Relaxed structures: Sr3CaO4

In Sr3CaO4, every Sr atom was replaced by Mg or Ba. Each began in the structure of Sr3CaO4, and the atoms and the lattice relaxed within its symmetry.

Sr3CaO4 (Cmmm), relaxed in r2SCAN (our DFT code):
{"group": "Cmmm", "cell": {"a": 7.18, "b": 10.145, "c": 3.587}, "sites": [["Ca", "2b", 0, 0.5, 0], ["O", "4h", 0.241, 0.5, 0.5], ["O", "4i", 0, 0.2551, 0], ["Sr", "2a", 0, 0, 0], ["Sr", "4f", 0.25, 0.25, 0.5]]}

Sr3CaO4 (Cmmm), relaxed in PBEsol (our DFT code):
{"group": "Cmmm", "cell": {"a": 7.13, "b": 10.075, "c": 3.563}, "sites": [["Ca", "2b", 0, 0.5, 0], ["O", "4h", 0.2412, 0.5, 0.5], ["O", "4i", 0, 0.255, 0], ["Sr", "2a", 0, 0, 0], ["Sr", "4f", 0.25, 0.25, 0.5]]}

Sr3CaO4 (Cmmm), relaxed in PBEsol+D3(BJ) (Quantum ESPRESSO):
{"group": "Cmmm", "cell": {"a": 7.067, "b": 9.985, "c": 3.53}, "sites": [["Ca", "2b", 0, 0.5, 0], ["O", "4h", 0.2408, 0.5, 0.5], ["O", "4i", 0, 0.2551, 0], ["Sr", "2a", 0, 0, 0], ["Sr", "4f", 0.25, 0.25, 0.5]]}

Mg3CaO4 (Cmmm), relaxed in r2SCAN (our DFT code):
{"group": "Cmmm", "cell": {"a": 6.195, "b": 8.747, "c": 3.089}, "sites": [["Ca", "2b", 0, 0.5, 0], ["Mg", "2a", 0, 0, 0], ["Mg", "4f", 0.25, 0.25, 0.5], ["O", "4h", 0.232, 0, 0.5], ["O", "4i", 0, 0.2412, 0]]}

Mg3CaO4 (Cmmm), relaxed in PBEsol (our DFT code):
{"group": "Cmmm", "cell": {"a": 6.19, "b": 8.744, "c": 3.09}, "sites": [["Ca", "2b", 0, 0.5, 0], ["Mg", "2a", 0, 0, 0], ["Mg", "4f", 0.25, 0.25, 0.5], ["O", "4h", 0.233, 0, 0.5], ["O", "4i", 0, 0.2415, 0]]}

Mg3CaO4 (Cmmm), relaxed in PBEsol+D3(BJ) (Quantum ESPRESSO):
{"group": "Cmmm", "cell": {"a": 6.137, "b": 8.668, "c": 3.062}, "sites": [["Ca", "2b", 0, 0.5, 0], ["Mg", "2a", 0, 0, 0], ["Mg", "4f", 0.25, 0.25, 0.5], ["O", "4h", 0.2326, 0, 0.5], ["O", "4i", 0, 0.2413, 0]]}

Ba3CaO4 (Cmmm), unstable to distortion according to a learned potential, relaxed in PBEsol+D3(BJ) (Quantum ESPRESSO):
{"group": "Cmmm", "cell": {"a": 7.506, "b": 10.579, "c": 3.751}, "sites": [["Ba", "2a", 0, 0, 0], ["Ba", "4f", 0.25, 0.25, 0.5], ["Ca", "2b", 0, 0.5, 0], ["O", "4h", 0.2341, 0.5, 0.5], ["O", "4i", 0, 0.2649, 0]]}

Ba3CaO4 (Cmmm), held on the lattice of Sr3CaO4, relaxed in r2SCAN (our DFT code):
{"group": "Cmmm", "cell": {"a": 7.18, "b": 10.146, "c": 3.587}, "sites": [["Ba", "2a", 0, 0, 0], ["Ba", "4f", 0.25, 0.25, 0.5], ["Ca", "2b", 0, 0.5, 0], ["O", "4h", 0.2291, 0.5, 0.5], ["O", "4i", 0, 0.2675, 0]]}

Ba3CaO4 (Cmmm), held on the lattice of Sr3CaO4, relaxed in PBEsol (our DFT code):
{"group": "Cmmm", "cell": {"a": 7.13, "b": 10.075, "c": 3.563}, "sites": [["Ba", "2a", 0, 0, 0], ["Ba", "4f", 0.25, 0.25, 0.5], ["Ca", "2b", 0, 0.5, 0], ["O", "4h", 0.2297, 0.5, 0.5], ["O", "4i", 0, 0.2675, 0]]}

Ba3CaO4 (Cmmm), held on the lattice of Sr3CaO4, relaxed in PBEsol+D3(BJ) (Quantum ESPRESSO):
{"group": "Cmmm", "cell": {"a": 7.067, "b": 9.986, "c": 3.531}, "sites": [["Ba", "2a", 0, 0, 0], ["Ba", "4f", 0.25, 0.25, 0.5], ["Ca", "2b", 0, 0.5, 0], ["O", "4h", 0.2274, 0.5, 0.5], ["O", "4i", 0, 0.2689, 0]]}
